Relaxed structures from a DFT study of interstitial Zn in Si (Fd-3m)

They can include metastable forms and reference structures, such as a clean host or a free molecule. Learned potentials proposed many of the starting structures, and made any amorphous part.

A periodic cell (Si54Zn, charge +2), relaxed in r2SCAN with forces of up to 0.12 eV/Å left:
55
Lattice="8.1665 -8.1665 0 8.1665 0 8.1665 0 -8.1665 8.1665" pbc="T T T"
Si 7.481 -6.125 2.05
Si 4.764 -3.409 2.047
Si 1.975 -0.745 1.97
Si 8.848 -10.208 3.443
Si 6.118 -7.481 3.405
Si 3.409 -4.769 3.405
Si 7.473 -8.837 4.756
Si 4.764 -6.125 4.755
Si 10.168 -6.141 4.767
Si 2.054 -3.416 4.757
Si 7.479 -3.411 4.761
Si 4.749 -0.725 4.762
Si 3.408 -7.481 6.117
Si 6.12 -4.77 6.116
Si 8.858 -12.909 6.153
Si 6.147 -10.2 6.15
Si 11.546 -10.222 6.152
Si 8.835 -7.513 6.153
Si 7.494 -11.561 7.496
Si 10.198 -8.86 7.498
Si 4.762 -8.835 7.471
Si 2.056 -6.127 7.473
Si 7.472 -6.125 7.472
Si 12.923 -6.122 7.53
Si 4.766 -3.418 7.472
Si 10.16 -3.355 7.52
Si 7.523 -0.714 7.516
Si 8.839 -15.619 8.84
Si 11.556 -12.917 8.849
Si 3.434 -10.214 8.841
Si 14.259 -10.2 8.835
Si 6.138 -7.503 8.846
Si 8.855 -4.799 8.839
Si 6.144 -12.913 8.861
Si 8.845 -10.211 8.868
Si 11.549 -7.509 8.863
Si 7.557 -3.332 10.129
Si 10.207 -11.57 10.209
Si 7.487 -8.849 10.209
Si 12.931 -8.845 10.215
Si 4.766 -6.126 10.171
Si 10.215 -6.125 10.216
Si 11.502 -15.728 11.508
Si 14.371 -12.861 11.501
Si 8.845 -12.921 11.565
Si 6.136 -10.214 11.562
Si 11.559 -10.209 11.563
Si 8.854 -7.501 11.563
Zn 12.92 -14.278 12.908
Si 12.945 -11.534 12.929
Si 10.219 -8.843 12.928
Si 7.531 -6.112 12.926
Si 14.329 -15.691 14.339
Si 8.841 -10.203 14.266
Si 11.518 -12.882 14.353

A periodic cell (Si54Zn), relaxed in r2SCAN with forces of up to 0.12 eV/Å left:
55
Lattice="8.1665 -8.1665 0 8.1665 0 8.1665 0 -8.1665 8.1665" pbc="T T T"
Si 7.487 -6.129 2.032
Si 4.763 -3.401 2.033
Si 2.01 -0.714 1.986
Si 8.847 -10.209 3.418
Si 6.125 -7.487 3.396
Si 3.404 -4.763 3.397
Si 4.765 -6.125 4.749
Si 7.485 -8.845 4.757
Si 10.187 -6.114 4.764
Si 2.044 -3.405 4.758
Si 7.484 -3.407 4.756
Si 4.776 -0.705 4.762
Si 8.849 -12.932 6.13
Si 6.126 -10.205 6.132
Si 11.569 -10.214 6.133
Si 3.405 -7.481 6.123
Si 8.845 -7.488 6.134
Si 6.124 -4.767 6.121
Si 7.484 -11.573 7.485
Si 4.768 -8.839 7.475
Si 10.211 -8.848 7.485
Si 2.048 -6.121 7.478
Si 7.482 -6.126 7.479
Si 12.929 -6.126 7.486
Si 4.762 -3.41 7.478
Si 10.141 -3.325 7.525
Si 7.554 -0.745 7.518
Si 8.851 -15.641 8.841
Si 11.567 -12.929 8.849
Si 3.417 -10.202 8.842
Si 14.278 -10.209 8.841
Si 6.13 -7.491 8.848
Si 8.846 -4.777 8.844
Si 6.122 -12.934 8.854
Si 8.847 -10.21 8.852
Si 11.569 -7.485 8.852
Si 10.206 -11.568 10.21
Si 7.489 -8.851 10.21
Si 12.932 -8.848 10.197
Si 4.762 -6.131 10.178
Si 10.209 -6.122 10.199
Si 7.511 -3.374 10.162
Si 11.513 -15.709 11.534
Si 14.342 -12.883 11.536
Si 8.837 -12.929 11.57
Si 6.13 -10.221 11.571
Si 11.564 -10.198 11.57
Si 8.86 -7.493 11.571
Si 12.912 -11.543 12.934
Si 10.216 -8.843 12.923
Si 7.512 -6.144 12.929
Zn 12.914 -14.287 12.959
Si 8.848 -10.205 14.278
Si 14.342 -15.709 14.359
Si 11.506 -12.874 14.37

A periodic cell (Si54Zn, charge +1, net moment 1 μB), relaxed in r2SCAN:
55
Lattice="8.1665 -8.1665 0 8.1665 0 8.1665 0 -8.1665 8.1665" pbc="T T T"
Si 7.483 -6.128 2.04
Si 4.761 -3.405 2.04
Si 1.993 -0.73 1.973
Si 8.849 -10.207 3.428
Si 6.122 -7.486 3.401
Si 3.405 -4.766 3.403
Si 7.48 -8.843 4.757
Si 4.765 -6.125 4.753
Si 10.176 -6.129 4.766
Si 2.047 -3.409 4.758
Si 7.48 -3.409 4.76
Si 4.761 -0.714 4.764
Si 8.854 -12.919 6.144
Si 6.136 -10.202 6.142
Si 11.556 -10.217 6.144
Si 3.407 -7.481 6.122
Si 8.839 -7.502 6.144
Si 6.122 -4.769 6.121
Si 7.488 -11.567 7.493
Si 10.202 -8.855 7.494
Si 4.766 -8.837 7.476
Si 2.052 -6.123 7.478
Si 7.477 -6.126 7.477
Si 12.927 -6.127 7.508
Si 4.763 -3.413 7.477
Si 10.155 -3.343 7.516
Si 7.539 -0.729 7.512
Si 8.844 -15.631 8.838
Si 3.424 -10.21 8.839
Si 14.271 -10.203 8.836
Si 8.853 -4.786 8.838
Si 6.131 -12.924 8.859
Si 11.561 -12.922 8.852
Si 8.845 -10.212 8.863
Si 6.134 -7.496 8.851
Si 11.558 -7.497 8.859
Si 7.538 -3.35 10.139
Si 10.206 -11.569 10.213
Si 7.488 -8.851 10.213
Si 12.932 -8.847 10.206
Si 4.764 -6.127 10.179
Si 10.212 -6.123 10.207
Si 11.501 -15.723 11.523
Si 14.364 -12.862 11.517
Si 8.839 -12.926 11.568
Si 6.131 -10.218 11.568
Si 11.562 -10.202 11.568
Si 8.856 -7.495 11.567
Zn 12.923 -14.283 12.913
Si 12.931 -11.538 12.931
Si 10.216 -8.841 12.926
Si 7.521 -6.125 12.93
Si 14.333 -15.698 14.348
Si 8.846 -10.206 14.272
Si 11.517 -12.885 14.356

A periodic cell (Si128Zn), relaxed in r2SCAN:
129
Lattice="10.8887 -10.8887 0 10.8887 0 10.8887 0 -10.8887 10.8887" pbc="T T T"
Si 10.213 -8.852 2.044
Si 7.48 -6.118 2.045
Si 4.76 -3.404 2.046
Si 2.038 -0.684 2.044
Si 11.569 -12.931 3.409
Si 8.847 -10.208 3.406
Si 6.124 -7.485 3.406
Si 3.401 -4.763 3.41
Si 4.727 -0.718 4.71
Si 10.208 -11.569 4.765
Si 7.486 -8.847 4.765
Si 12.926 -8.847 4.767
Si 4.764 -6.124 4.765
Si 10.212 -6.12 4.769
Si 2.041 -3.403 4.77
Si 7.485 -3.408 4.766
Si 11.573 -15.648 6.134
Si 8.846 -12.927 6.13
Si 14.286 -12.935 6.132
Si 6.124 -10.209 6.129
Si 11.566 -10.207 6.129
Si 3.406 -7.487 6.129
Si 8.848 -7.485 6.129
Si 6.126 -4.766 6.13
Si 10.205 -14.29 7.486
Si 7.482 -11.57 7.491
Si 12.927 -11.569 7.485
Si 4.763 -8.85 7.491
Si 10.209 -8.844 7.491
Si 15.621 -8.844 7.49
Si 2.043 -6.128 7.486
Si 7.489 -6.124 7.491
Si 12.926 -6.116 7.494
Si 4.765 -3.405 7.485
Si 10.216 -3.406 7.493
Si 7.49 -0.714 7.49
Si 11.582 -18.373 8.867
Si 14.294 -15.656 8.854
Si 8.847 -15.639 8.867
Si 6.12 -12.932 8.854
Si 11.565 -12.928 8.854
Si 17.01 -12.944 8.864
Si 3.401 -10.213 8.853
Si 8.847 -10.209 8.852
Si 14.278 -10.212 8.863
Si 6.125 -7.486 8.852
Si 11.57 -7.482 8.853
Si 8.851 -4.762 8.853
Si 10.203 -17.017 10.216
Si 7.478 -14.288 10.217
Si 12.93 -14.292 10.209
Si 4.762 -11.571 10.213
Si 10.205 -11.569 10.218
Si 15.656 -11.566 10.215
Si 2.044 -8.855 10.217
Si 7.486 -8.848 10.212
Si 12.929 -8.84 10.216
Si 18.374 -8.846 10.229
Si 4.765 -6.128 10.218
Si 10.211 -6.122 10.213
Si 7.492 -3.405 10.215
Si 12.929 -3.402 10.219
Si 10.27 -0.741 10.249
Si 15.591 -6.056 10.252
Si 11.579 -21.101 11.585
Si 8.846 -18.374 11.591
Si 14.287 -18.379 11.578
Si 11.569 -15.653 11.575
Si 17.015 -15.651 11.577
Si 6.12 -15.638 11.588
Si 3.4 -12.932 11.578
Si 8.842 -12.934 11.579
Si 14.291 -12.931 11.575
Si 19.739 -12.941 11.583
Si 6.124 -10.21 11.574
Si 11.571 -10.206 11.577
Si 17.012 -10.21 11.589
Si 8.848 -7.485 11.573
Si 14.28 -7.48 11.584
Si 11.571 -4.762 11.578
Si 12.929 -17.015 12.935
Si 10.207 -14.293 12.934
Si 15.653 -14.291 12.935
Si 7.482 -11.571 12.932
Si 12.931 -11.568 12.935
Si 18.38 -11.575 12.934
Si 4.761 -8.852 12.932
Si 10.208 -8.844 12.933
Si 15.647 -8.841 12.932
Si 7.489 -6.125 12.932
Si 12.93 -6.123 12.935
Si 10.21 -3.4 12.933
Si 14.272 -21.093 14.284
Si 11.567 -18.375 14.298
Si 17.003 -18.368 14.284
Si 8.846 -15.655 14.297
Si 14.289 -15.651 14.298
Si 19.728 -15.635 14.285
Si 6.129 -12.949 14.284
Si 11.571 -12.934 14.297
Si 17.013 -12.929 14.299
Si 8.853 -10.219 14.285
Si 14.293 -10.208 14.298
Si 11.583 -7.492 14.288
Si 7.483 -8.849 15.612
Si 10.24 -6.088 15.606
Si 15.648 -17.012 15.661
Si 12.93 -14.292 15.659
Si 18.374 -14.288 15.658
Si 10.21 -11.575 15.66
Si 15.647 -11.574 15.66
Si 12.933 -8.847 15.658
Si 16.967 -21.146 16.972
Si 14.272 -18.366 17.022
Si 19.779 -18.334 16.975
Si 11.572 -15.649 17.024
Si 17.002 -15.636 17.022
Si 8.855 -12.951 17.02
Si 14.286 -12.935 17.026
Si 11.584 -10.219 17.021
Zn 18.362 -19.733 18.402
Si 18.37 -16.979 18.381
Si 15.645 -14.288 18.382
Si 12.932 -11.576 18.382
Si 10.242 -8.851 18.381
Si 14.268 -15.629 19.742
Si 11.59 -12.952 19.742
Si 19.79 -21.152 19.796
Si 16.953 -18.316 19.801

A periodic cell (Si128Zn, charge +2), relaxed in r2SCAN:
129
Lattice="10.8887 -10.8887 0 10.8887 0 10.8887 0 -10.8887 10.8887" pbc="T T T"
Si 4.757 -3.405 2.042
Si 2.039 -0.689 2.041
Si 10.207 -8.85 2.056
Si 7.482 -6.125 2.055
Si 11.568 -12.929 3.406
Si 8.845 -10.206 3.413
Si 6.126 -7.488 3.413
Si 3.404 -4.766 3.406
Si 4.706 -0.736 4.706
Si 10.209 -11.57 4.766
Si 12.919 -8.852 4.768
Si 7.485 -8.847 4.772
Si 4.763 -6.124 4.766
Si 10.206 -6.128 4.768
Si 2.042 -3.403 4.76
Si 7.481 -3.414 4.767
Si 11.581 -15.64 6.139
Si 8.847 -12.923 6.13
Si 14.279 -12.942 6.14
Si 6.124 -10.209 6.128
Si 11.561 -10.209 6.13
Si 3.41 -7.486 6.13
Si 8.847 -7.486 6.128
Si 6.125 -4.771 6.129
Si 10.208 -14.284 7.486
Si 7.488 -11.564 7.489
Si 12.921 -11.57 7.487
Si 4.77 -8.845 7.488
Si 10.202 -8.849 7.489
Si 15.607 -8.849 7.488
Si 2.05 -6.125 7.486
Si 7.484 -6.131 7.488
Si 12.918 -6.127 7.493
Si 4.763 -3.412 7.486
Si 10.207 -3.416 7.492
Si 7.485 -0.727 7.488
Si 6.129 -12.922 8.848
Si 3.411 -10.204 8.848
Si 11.561 -7.49 8.849
Si 8.843 -4.772 8.848
Si 11.582 -18.358 8.867
Si 14.29 -15.652 8.855
Si 8.864 -15.642 8.867
Si 11.569 -12.932 8.855
Si 16.996 -12.944 8.867
Si 8.849 -10.21 8.852
Si 14.279 -10.226 8.867
Si 6.123 -7.484 8.851
Si 10.215 -17.008 10.219
Si 7.485 -14.282 10.21
Si 12.93 -14.292 10.213
Si 4.765 -11.568 10.21
Si 10.208 -11.571 10.211
Si 15.645 -11.578 10.219
Si 2.052 -8.849 10.21
Si 7.486 -8.847 10.204
Si 12.92 -8.847 10.211
Si 4.763 -6.125 10.211
Si 10.207 -6.126 10.21
Si 7.487 -3.414 10.211
Si 12.929 -3.402 10.22
Si 18.374 -8.848 10.259
Si 15.595 -6.067 10.262
Si 10.264 -0.736 10.263
Si 11.58 -21.081 11.582
Si 8.863 -18.358 11.588
Si 14.291 -18.368 11.574
Si 17.006 -15.654 11.574
Si 6.139 -15.641 11.583
Si 11.573 -15.649 11.578
Si 3.406 -12.928 11.568
Si 8.853 -12.931 11.573
Si 14.286 -12.936 11.579
Si 19.719 -12.941 11.582
Si 6.128 -10.206 11.564
Si 11.568 -10.216 11.573
Si 16.995 -10.226 11.587
Si 8.845 -7.489 11.564
Si 14.281 -7.502 11.582
Si 11.566 -4.768 11.57
Si 12.93 -17.013 12.935
Si 10.209 -14.291 12.935
Si 15.651 -14.293 12.936
Si 7.483 -11.569 12.924
Si 12.929 -11.571 12.936
Si 18.376 -11.569 12.945
Si 4.765 -8.851 12.922
Si 10.207 -8.844 12.924
Si 15.652 -8.845 12.944
Si 7.489 -6.127 12.923
Si 12.933 -6.12 12.93
Si 10.215 -3.399 12.929
Si 14.275 -21.083 14.277
Si 11.569 -18.369 14.295
Si 16.997 -18.359 14.281
Si 8.853 -15.652 14.295
Si 14.288 -15.65 14.294
Si 19.722 -15.636 14.277
Si 6.138 -12.945 14.278
Si 11.572 -12.934 14.293
Si 17.007 -12.932 14.296
Si 8.863 -10.224 14.282
Si 14.29 -10.215 14.296
Si 11.584 -7.499 14.279
Si 7.486 -8.848 15.613
Si 10.264 -6.068 15.594
Si 15.648 -17.01 15.652
Si 12.93 -14.292 15.656
Si 18.38 -14.281 15.657
Si 10.213 -11.574 15.652
Si 15.654 -11.568 15.657
Si 12.941 -8.843 15.656
Si 16.952 -21.161 16.96
Si 14.275 -18.359 17
Si 19.8 -18.314 16.958
Si 11.568 -15.654 17.009
Si 16.997 -15.639 17
Si 8.863 -12.946 17
Si 14.292 -12.931 17.009
Si 11.584 -10.225 17
Zn 18.37 -19.729 18.362
Si 18.376 -16.971 18.376
Si 15.655 -14.28 18.381
Si 12.943 -11.568 18.38
Si 10.254 -8.847 18.376
Si 14.275 -15.636 19.721
Si 11.584 -12.944 19.721
Si 19.789 -21.152 19.796
Si 16.957 -18.321 19.801

A periodic cell (Si128Zn, charge +1, net moment 1 μB), relaxed in r2SCAN:
129
Lattice="10.8887 -10.8887 0 10.8887 0 10.8887 0 -10.8887 10.8887" pbc="T T T"
Si 4.759 -3.404 2.045
Si 2.04 -0.685 2.044
Si 10.208 -8.849 2.052
Si 7.483 -6.125 2.052
Si 11.568 -12.929 3.407
Si 8.845 -10.207 3.41
Si 6.125 -7.487 3.41
Si 3.403 -4.765 3.407
Si 4.709 -0.736 4.713
Si 10.208 -11.569 4.767
Si 12.923 -8.851 4.767
Si 7.485 -8.847 4.77
Si 4.764 -6.125 4.767
Si 10.207 -6.126 4.768
Si 2.041 -3.403 4.764
Si 7.483 -3.41 4.767
Si 11.582 -15.64 6.136
Si 8.847 -12.926 6.129
Si 14.277 -12.944 6.136
Si 6.124 -10.209 6.128
Si 11.565 -10.208 6.129
Si 3.406 -7.486 6.129
Si 8.847 -7.486 6.128
Si 6.124 -4.768 6.129
Si 10.209 -14.286 7.487
Si 7.486 -11.567 7.489
Si 12.924 -11.571 7.488
Si 4.766 -8.847 7.489
Si 10.205 -8.848 7.49
Si 15.614 -8.849 7.49
Si 2.048 -6.124 7.487
Si 7.485 -6.128 7.489
Si 12.923 -6.126 7.492
Si 4.762 -3.41 7.488
Si 10.207 -3.41 7.492
Si 7.484 -0.72 7.489
Si 6.126 -12.926 8.85
Si 3.407 -10.207 8.85
Si 8.845 -4.768 8.85
Si 11.581 -18.363 8.86
Si 14.29 -15.652 8.854
Si 8.858 -15.641 8.861
Si 11.569 -12.931 8.853
Si 17.001 -12.943 8.86
Si 8.847 -10.209 8.851
Si 14.278 -10.22 8.861
Si 6.124 -7.485 8.851
Si 11.565 -7.488 8.85
Si 10.211 -17.011 10.215
Si 7.484 -14.286 10.212
Si 12.93 -14.292 10.212
Si 4.764 -11.569 10.212
Si 10.207 -11.569 10.211
Si 15.649 -11.573 10.215
Si 2.048 -8.849 10.212
Si 7.486 -8.847 10.209
Si 12.924 -8.846 10.213
Si 4.764 -6.126 10.211
Si 10.207 -6.126 10.212
Si 7.487 -3.41 10.212
Si 12.93 -3.403 10.216
Si 18.373 -8.847 10.251
Si 15.6 -6.073 10.265
Si 10.258 -0.732 10.262
Si 11.58 -21.088 11.584
Si 8.857 -18.364 11.585
Si 14.291 -18.371 11.573
Si 11.571 -15.651 11.574
Si 17.009 -15.653 11.573
Si 6.133 -15.64 11.585
Si 3.404 -12.929 11.571
Si 8.85 -12.93 11.573
Si 14.288 -12.933 11.575
Si 19.726 -12.942 11.584
Si 6.126 -10.207 11.569
Si 11.569 -10.212 11.573
Si 17.002 -10.219 11.585
Si 8.846 -7.487 11.569
Si 14.278 -7.495 11.585
Si 11.567 -4.766 11.571
Si 12.93 -17.014 12.934
Si 10.208 -14.292 12.934
Si 15.651 -14.292 12.935
Si 7.484 -11.57 12.928
Si 12.93 -11.57 12.934
Si 18.376 -11.57 12.941
Si 4.763 -8.85 12.928
Si 10.209 -8.845 12.928
Si 15.651 -8.845 12.941
Si 7.488 -6.125 12.928
Si 12.93 -6.121 12.933
Si 10.212 -3.402 12.933
Si 14.278 -21.089 14.281
Si 11.569 -18.372 14.295
Si 17.003 -18.364 14.283
Si 8.85 -15.652 14.294
Si 14.289 -15.651 14.293
Si 19.727 -15.639 14.281
Si 6.133 -12.943 14.281
Si 11.57 -12.932 14.293
Si 17.01 -12.931 14.295
Si 8.858 -10.219 14.283
Si 14.291 -10.211 14.295
Si 11.582 -7.494 14.281
Si 7.486 -8.848 15.62
Si 10.263 -6.071 15.602
Si 15.65 -17.012 15.654
Si 12.93 -14.292 15.655
Si 18.377 -14.285 15.656
Si 10.21 -11.572 15.654
Si 15.652 -11.569 15.657
Si 12.937 -8.845 15.655
Si 16.954 -21.156 16.96
Si 14.278 -18.365 17.006
Si 19.794 -18.316 16.959
Si 11.569 -15.653 17.013
Si 17.003 -15.641 17.006
Si 8.856 -12.943 17.005
Si 14.291 -12.931 17.014
Si 11.581 -10.218 17.005
Zn 18.37 -19.732 18.367
Si 18.375 -16.977 18.379
Si 15.653 -14.285 18.38
Si 12.937 -11.568 18.38
Si 10.246 -8.846 18.377
Si 14.278 -15.64 19.73
Si 11.581 -12.942 19.729
Si 19.787 -21.15 19.792
Si 16.957 -18.32 19.796

A periodic cell (Si54Zn, charge +2), relaxed in HSE06:
55
Lattice="8.1665 -8.1665 0 8.1665 0 8.1665 0 -8.1665 8.1665" pbc="T T T"
Si 7.481 -6.125 2.05
Si 4.764 -3.409 2.047
Si 1.975 -0.745 1.97
Si 8.848 -10.208 3.443
Si 6.118 -7.481 3.405
Si 3.409 -4.769 3.405
Si 7.473 -8.837 4.756
Si 4.764 -6.125 4.755
Si 10.168 -6.141 4.767
Si 2.054 -3.416 4.757
Si 7.479 -3.411 4.761
Si 4.749 -0.725 4.762
Si 3.408 -7.481 6.117
Si 6.12 -4.77 6.116
Si 8.858 -12.909 6.153
Si 6.147 -10.2 6.15
Si 11.546 -10.222 6.152
Si 8.835 -7.513 6.153
Si 7.494 -11.561 7.496
Si 10.198 -8.86 7.498
Si 4.762 -8.835 7.471
Si 2.056 -6.127 7.473
Si 7.472 -6.125 7.472
Si 12.923 -6.122 7.53
Si 4.766 -3.418 7.472
Si 10.16 -3.355 7.52
Si 7.523 -0.714 7.516
Si 8.839 -15.619 8.84
Si 11.556 -12.917 8.849
Si 3.434 -10.214 8.841
Si 14.259 -10.2 8.835
Si 6.138 -7.503 8.846
Si 8.855 -4.799 8.839
Si 6.144 -12.913 8.861
Si 8.845 -10.211 8.868
Si 11.549 -7.509 8.863
Si 7.557 -3.332 10.129
Si 10.207 -11.57 10.209
Si 7.487 -8.849 10.209
Si 12.931 -8.845 10.215
Si 4.766 -6.126 10.171
Si 10.215 -6.125 10.216
Si 11.502 -15.728 11.508
Si 14.371 -12.861 11.501
Si 8.845 -12.921 11.565
Si 6.136 -10.214 11.562
Si 11.559 -10.209 11.563
Si 8.854 -7.501 11.563
Zn 12.92 -14.278 12.908
Si 12.945 -11.534 12.929
Si 10.219 -8.843 12.928
Si 7.531 -6.112 12.926
Si 14.329 -15.691 14.339
Si 8.841 -10.203 14.266
Si 11.518 -12.882 14.353

A periodic cell (Si54Zn, charge +1, net moment 1 μB), relaxed in HSE06:
55
Lattice="8.1665 -8.1665 0 8.1665 0 8.1665 0 -8.1665 8.1665" pbc="T T T"
Si 7.483 -6.128 2.04
Si 4.761 -3.405 2.04
Si 1.993 -0.73 1.973
Si 8.849 -10.207 3.428
Si 6.122 -7.486 3.401
Si 3.405 -4.766 3.403
Si 7.48 -8.843 4.757
Si 4.765 -6.125 4.753
Si 10.176 -6.129 4.766
Si 2.047 -3.409 4.758
Si 7.48 -3.409 4.76
Si 4.761 -0.714 4.764
Si 8.854 -12.919 6.144
Si 6.136 -10.202 6.142
Si 11.556 -10.217 6.144
Si 3.407 -7.481 6.122
Si 8.839 -7.502 6.144
Si 6.122 -4.769 6.121
Si 7.488 -11.567 7.493
Si 10.202 -8.855 7.494
Si 4.766 -8.837 7.476
Si 2.052 -6.123 7.478
Si 7.477 -6.126 7.477
Si 12.927 -6.127 7.508
Si 4.763 -3.413 7.477
Si 10.155 -3.343 7.516
Si 7.539 -0.729 7.512
Si 8.844 -15.631 8.838
Si 3.424 -10.21 8.839
Si 14.271 -10.203 8.836
Si 8.853 -4.786 8.838
Si 6.131 -12.924 8.859
Si 11.561 -12.922 8.852
Si 8.845 -10.212 8.863
Si 6.134 -7.496 8.851
Si 11.558 -7.497 8.859
Si 7.538 -3.35 10.139
Si 10.206 -11.569 10.213
Si 7.488 -8.851 10.213
Si 12.932 -8.847 10.206
Si 4.764 -6.127 10.179
Si 10.212 -6.123 10.207
Si 11.501 -15.723 11.523
Si 14.364 -12.862 11.517
Si 8.839 -12.926 11.568
Si 6.131 -10.218 11.568
Si 11.562 -10.202 11.568
Si 8.856 -7.495 11.567
Zn 12.923 -14.283 12.913
Si 12.931 -11.538 12.931
Si 10.216 -8.841 12.926
Si 7.521 -6.125 12.93
Si 14.333 -15.698 14.348
Si 8.846 -10.206 14.272
Si 11.517 -12.885 14.356

A periodic cell (Si54Zn), relaxed in HSE06:
55
Lattice="8.1665 -8.1665 0 8.1665 0 8.1665 0 -8.1665 8.1665" pbc="T T T"
Si 7.487 -6.129 2.032
Si 4.763 -3.401 2.033
Si 2.01 -0.714 1.986
Si 8.847 -10.209 3.418
Si 6.125 -7.487 3.396
Si 3.404 -4.763 3.397
Si 4.765 -6.125 4.749
Si 7.485 -8.845 4.757
Si 10.187 -6.114 4.764
Si 2.044 -3.405 4.758
Si 7.484 -3.407 4.756
Si 4.776 -0.705 4.762
Si 8.849 -12.932 6.13
Si 6.126 -10.205 6.132
Si 11.569 -10.214 6.133
Si 3.405 -7.481 6.123
Si 8.845 -7.488 6.134
Si 6.124 -4.767 6.121
Si 7.484 -11.573 7.485
Si 4.768 -8.839 7.475
Si 10.211 -8.848 7.485
Si 2.048 -6.121 7.478
Si 7.482 -6.126 7.479
Si 12.929 -6.126 7.486
Si 4.762 -3.41 7.478
Si 10.141 -3.325 7.525
Si 7.554 -0.745 7.518
Si 8.851 -15.641 8.841
Si 11.567 -12.929 8.849
Si 3.417 -10.202 8.842
Si 14.278 -10.209 8.841
Si 6.13 -7.491 8.848
Si 8.846 -4.777 8.844
Si 6.122 -12.934 8.854
Si 8.847 -10.21 8.852
Si 11.569 -7.485 8.852
Si 10.206 -11.568 10.21
Si 7.489 -8.851 10.21
Si 12.932 -8.848 10.197
Si 4.762 -6.131 10.178
Si 10.209 -6.122 10.199
Si 7.511 -3.374 10.162
Si 11.513 -15.709 11.534
Si 14.342 -12.883 11.536
Si 8.837 -12.929 11.57
Si 6.13 -10.221 11.571
Si 11.564 -10.198 11.57
Si 8.86 -7.493 11.571
Si 12.912 -11.543 12.934
Si 10.216 -8.843 12.923
Si 7.512 -6.144 12.929
Zn 12.914 -14.287 12.959
Si 8.848 -10.205 14.278
Si 14.342 -15.709 14.359
Si 11.506 -12.874 14.37

A periodic cell (Si54Zn, charge +2), relaxed in DD-RSH-CAM:
55
Lattice="8.1665 -8.1665 0 8.1665 0 8.1665 0 -8.1665 8.1665" pbc="T T T"
Si 7.481 -6.127 2.046
Si 4.761 -3.407 2.046
Si 1.974 -0.744 1.966
Si 8.848 -10.208 3.438
Si 6.121 -7.484 3.407
Si 3.407 -4.768 3.407
Si 7.476 -8.841 4.757
Si 4.765 -6.126 4.755
Si 10.161 -6.141 4.766
Si 2.051 -3.412 4.756
Si 7.479 -3.411 4.762
Si 4.749 -0.728 4.762
Si 3.408 -7.482 6.12
Si 6.12 -4.77 6.12
Si 8.859 -12.91 6.151
Si 6.147 -10.199 6.153
Si 11.546 -10.222 6.153
Si 8.833 -7.513 6.154
Si 7.495 -11.563 7.496
Si 10.198 -8.86 7.497
Si 4.762 -8.837 7.474
Si 2.054 -6.127 7.474
Si 7.474 -6.123 7.474
Si 12.926 -6.125 7.535
Si 4.766 -3.415 7.475
Si 10.159 -3.354 7.522
Si 7.527 -0.72 7.518
Si 8.839 -15.623 8.839
Si 11.555 -12.918 8.847
Si 3.431 -10.214 8.841
Si 14.261 -10.2 8.838
Si 6.141 -7.504 8.846
Si 8.853 -4.795 8.84
Si 6.142 -12.912 8.864
Si 8.846 -10.212 8.868
Si 11.548 -7.509 8.865
Si 7.557 -3.33 10.127
Si 10.207 -11.571 10.209
Si 7.488 -8.85 10.209
Si 12.932 -8.843 10.214
Si 4.767 -6.126 10.164
Si 10.214 -6.123 10.213
Si 11.493 -15.733 11.502
Si 14.377 -12.851 11.496
Si 8.841 -12.921 11.563
Si 6.136 -10.216 11.563
Si 11.558 -10.206 11.562
Si 8.854 -7.5 11.561
Zn 12.923 -14.279 12.902
Si 12.945 -11.526 12.929
Si 10.218 -8.841 12.927
Si 7.534 -6.111 12.925
Si 14.338 -15.7 14.348
Si 8.844 -10.205 14.266
Si 11.513 -12.879 14.359

A periodic cell (Si54Zn, charge +1, net moment 1 μB), relaxed in DD-RSH-CAM:
55
Lattice="8.1665 -8.1665 0 8.1665 0 8.1665 0 -8.1665 8.1665" pbc="T T T"
Si 7.484 -6.129 2.039
Si 4.761 -3.405 2.039
Si 1.99 -0.731 1.97
Si 8.849 -10.207 3.427
Si 6.122 -7.485 3.403
Si 3.405 -4.766 3.402
Si 7.48 -8.843 4.756
Si 4.765 -6.125 4.754
Si 10.17 -6.131 4.766
Si 2.047 -3.408 4.756
Si 7.481 -3.407 4.761
Si 4.76 -0.718 4.765
Si 8.856 -12.918 6.144
Si 6.138 -10.2 6.145
Si 11.555 -10.22 6.146
Si 3.407 -7.482 6.122
Si 8.836 -7.503 6.146
Si 6.122 -4.768 6.122
Si 7.488 -11.568 7.493
Si 10.204 -8.853 7.493
Si 4.764 -8.838 7.477
Si 2.052 -6.125 7.477
Si 7.478 -6.124 7.478
Si 12.927 -6.127 7.511
Si 4.765 -3.412 7.478
Si 10.152 -3.34 7.518
Si 7.543 -0.735 7.516
Si 8.844 -15.633 8.838
Si 11.558 -12.921 8.849
Si 3.422 -10.21 8.84
Si 14.271 -10.203 8.838
Si 6.136 -7.499 8.849
Si 8.852 -4.784 8.839
Si 6.131 -12.925 8.86
Si 8.845 -10.211 8.861
Si 11.559 -7.497 8.86
Si 7.539 -3.348 10.138
Si 10.204 -11.569 10.212
Si 7.489 -8.852 10.212
Si 12.933 -8.846 10.206
Si 4.764 -6.127 10.17
Si 10.21 -6.122 10.205
Si 11.495 -15.728 11.516
Si 14.369 -12.856 11.511
Si 8.836 -12.926 11.568
Si 6.131 -10.219 11.569
Si 11.561 -10.201 11.568
Si 8.857 -7.494 11.567
Zn 12.924 -14.285 12.912
Si 12.932 -11.532 12.932
Si 10.216 -8.841 12.926
Si 7.524 -6.124 12.93
Si 8.848 -10.206 14.274
Si 14.341 -15.705 14.357
Si 11.511 -12.88 14.362
